Relaxed structures: In6AlGaTe8

In In6AlGaTe8, every Te atom was replaced by P, S or Se. Each began in the structure of In6AlGaTe8, and the atoms and the lattice relaxed within its symmetry.

In6AlGaP8 (Amm2), relaxed in r2SCAN (VASP):
{"group": "Amm2", "cell": {"a": 10.657, "b": 7.769, "c": 7.788}, "sites": [["Al", "2b", 0.5, 0, 0.7888], ["Ga", "2a", 0, 0, 0.2062], ["In", "2a", 0, 0, 0.7406], ["In", "2b", 0.5, 0, 0.2582], ["In", "8f", 0.2498, 0.2498, 0.5007], ["P", "4c", 0.2319, 0, 0.2553], ["P", "4c", 0.2701, 0, 0.7467], ["P", "4d", 0, 0.2383, 0.0092], ["P", "4e", 0.5, 0.2391, 0.9905]]}

In6AlGaP8 (Amm2), relaxed in PBE (VASP):
{"group": "Amm2", "cell": {"a": 10.805, "b": 7.801, "c": 7.796}, "sites": [["Al", "2b", 0.5, 0, 0.7849], ["Ga", "2a", 0, 0, 0.2125], ["In", "2a", 0, 0, 0.7403], ["In", "2b", 0.5, 0, 0.2581], ["In", "8f", 0.2497, 0.2492, 0.0009], ["P", "4c", 0.2329, 0, 0.2546], ["P", "4c", 0.2713, 0, 0.7474], ["P", "4d", 0, 0.2395, 0.0053], ["P", "4e", 0.5, 0.2401, 0.9932]]}

In6AlGaS8 (Amm2), relaxed in PBE (VASP):
{"group": "Amm2", "cell": {"a": 11.332, "b": 12.16, "c": 6.343}, "sites": [["Al", "2a", 0, 0, 0.0008], ["Ga", "2b", 0.5, 0, 0.9983], ["In", "2a", 0, 0, 0.4942], ["In", "2b", 0.5, 0, 0.505], ["In", "8f", 0.2498, 0.1996, 0.0014], ["S", "4c", 0.1575, 0, 0.7753], ["S", "4c", 0.3405, 0, 0.2276], ["S", "4d", 0, 0.148, 0.2209], ["S", "4e", 0.5, 0.1496, 0.7742]]}

In6AlGaSe8 (Amm2), relaxed in PBE (VASP):
{"group": "Amm2", "cell": {"a": 11.719, "b": 12.15, "c": 6.6}, "sites": [["Al", "2a", 0, 0, 0.9987], ["Ga", "2b", 0.5, 0, 0.9991], ["In", "2a", 0, 0, 0.4936], ["In", "2b", 0.5, 0, 0.505], ["In", "8f", 0.2499, 0.2114, 0.0028], ["Se", "4c", 0.1635, 0, 0.7712], ["Se", "4c", 0.3349, 0, 0.2303], ["Se", "4d", 0, 0.1589, 0.2226], ["Se", "4e", 0.5, 0.1605, 0.7721]]}

In6AlGaSe8 (Amm2), held on the lattice of In6AlGaTe8, relaxed in r2SCAN (VASP):
{"group": "Amm2", "cell": {"a": 12.246, "b": 12.318, "c": 7.002}, "sites": [["Al", "2a", 0, 0, 0.0186], ["Ga", "2b", 0.5, 0, 0.9788], ["In", "2a", 0, 0, 0.5071], ["In", "2b", 0.5, 0, 0.4914], ["In", "8f", 0.2494, 0.1971, 0.0029], ["Se", "4c", 0.1502, 0, 0.789], ["Se", "4c", 0.3489, 0, 0.2116], ["Se", "4d", 0, 0.1513, 0.2393], ["Se", "4e", 0.5, 0.1523, 0.7563]]}

In6AlGaSe8 (Amm2), held on the lattice of In6AlGaTe8, relaxed in PBE (VASP):
{"group": "Amm2", "cell": {"a": 12.255, "b": 12.265, "c": 7.041}, "sites": [["Al", "2a", 0, 0, 0.0168], ["Ga", "2b", 0.5, 0, 0.9796], ["In", "2a", 0, 0, 0.5064], ["In", "2b", 0.5, 0, 0.4917], ["In", "8f", 0.2492, 0.201, 0.0039], ["Se", "4c", 0.1515, 0, 0.788], ["Se", "4c", 0.3474, 0, 0.2128], ["Se", "4d", 0, 0.1535, 0.2379], ["Se", "4e", 0.5, 0.1548, 0.7563]]}
